Relaxed structures: WSSe

A second layer was laid on a sheet of WSSe, in different stackings. The atoms and the in-plane lattice relaxed, and the threefold axis kept the layers from sliding.

A sheet of WSSe, two layers, turned 180°, S over W, relaxed in PBE+D3(BJ) (GPAW):
6
Lattice="3.2165 0 0 -1.6082 2.7855 0 0 0 22.5274" pbc="T T F"
S 0 0 6.508
W 1.608 0.929 8.053
Se 0 0 9.772
S 1.608 0.929 12.755
W 0 0 14.298
Se 1.608 0.929 16.018
